MgCdZn2Te4 (I-4m2)

MgCdZn2Te4 was modelled from MgCdZn2O4 (I-4m2; itself made from ZnO by substitution) by replacing O by Te.

VASP relaxed the cell in r2SCAN, with PBE PAW potentials (Mg, Zn, Cd, Te), a 520 eV cutoff, Gaussian smearing of 0.1 eV. That geometry also served for PBEsol+U (VASP; U = 7.5 eV on Zn d). A copy was also relaxed with PBEsol (ABINIT) and the machine-learned potential MACE-MPA-0.

Computing times, on virtual CPUs of a shared Intel Xeon server
Method | k-points | One run
r2SCAN (VASP) | 10×10×10 | not given
r2SCAN (GPAW) | 10×10×10 | 15 min on 8 CPUs
PBEsol (ABINIT) | 10×10×10 | not given
PBEsol+U (VASP) | 10×10×10 | not given
TPSS (VASP) | 10×10×10 | not given
TASK (VASP) | 10×10×10 | not given
HSE06 (VASP) | 5×5×5 | not given
sX-LDA (VASP) | 5×5×5 | not given
MACE-MPA-0 | n/a | under 1 s on 1 CPU
One run is the wall time to compute the 8-atom cell from scratch, at fixed geometry with those k-points, plus any analysis of its bands, orbitals and charges, which differs between methods.

A machine-learned potential finds that this structure, once disturbed, distorts and gains at least 80 meV per atom. The density of states is a broadened average over interpolated bands, and can be 20% or more from the value at the Fermi level itself.

The crystal is tetragonal (I-4m2). Its primitive cell in fractional coordinates:
a, b, c = 7.194, 7.194, 7.194 Å; α, β, γ = 131.52°, 131.52°, 70.99°
Te 0.7428 0.7428 0
Te 0.2572 0.2572 0
Te 0.4882 0.9882 0.5
Te 0.0118 0.5118 0.5
Mg 0 0 0
Zn 0.5 0.5 0
Zn 0.25 0.75 0.5
Cd 0.75 0.25 0.5

Property | r2SCAN | PBEsol | PBEsol+U | MACE-MPA-0
Formation energy (eV/atom) | −0.430 | −0.326 | n/a | −0.364
Volume per atom (Å³) | 25.55 | 24.68 | n/a | 26.15
Density of states at E_F (states/eV per atom) | 0.40 | 0.46 | 0.47 | n/a

It has no band gap in r2SCAN, and the states at the Fermi level are mainly Te p.

At 0 K, MACE-MPA-0 finds it unstable, with imaginary vibration at the zone centre (down to 54i cm⁻¹).